RuPdNi2Si4 (Pm)

RuPdNi2Si4 was modelled from PtPdNi2Si4 (Pm; itself made from PtSi by substitution) by replacing Pt by Ru.

PBEsol: plane-wave DFT (VASP), gave the structure
SevenNet-0: machine-learned potential, relaxed for itself

Computing times, on virtual CPUs of a shared server
Method | k-points | One run
PBEsol (VASP) | 8×12×7 | 2.6 min on 4 CPUs
r2SCAN (VASP) | 8×12×7 | 5.8 min on 8 CPUs
SevenNet-0 | n/a | under 1 s on 1 CPU
One run is the wall time to compute the 8-atom cell from scratch, at fixed geometry with those k-points, plus any analysis of its bands, orbitals and charges, which differs between methods.

The density of states is a broadened average over interpolated bands, and can be 20% or more from the value at the Fermi level itself. The properties listed below are for a state with no moment on Ni.

The crystal is monoclinic, Pm (No. 6), with a = 5.502 Å, b = 3.087 Å, c = 6.080 Å, β = 90.2°. Its sites are Si 1a (0.669, 0, 0.938), 1b (0.318, 1/2, 0.063), 1a (0.191, 0, 0.559), 1b (0.819, 1/2, 0.428); Ni 1b (0.497, 1/2, 0.698), 1a (0.006, 0, 0.193); Pd 1b (0.993, 1/2, 0.809); Ru 1a (0.508, 0, 0.311).

Formation energy (eV/atom): PBEsol gives −0.610, SevenNet-0 gives −0.564
Volume per atom (Å³): PBEsol gives 12.91, SevenNet-0 gives 13.30
Bulk modulus (GPa): SevenNet-0 gives 160
Density of states at E_F (states/eV per atom): PBEsol gives 0.25

It has no band gap in PBEsol. Local-orbital BLYP in the program SIESTA disagrees on the formation energy, giving −0.326 eV/atom.

At 0 K, SevenNet-0 finds no imaginary vibration in a supercell of 32 atoms.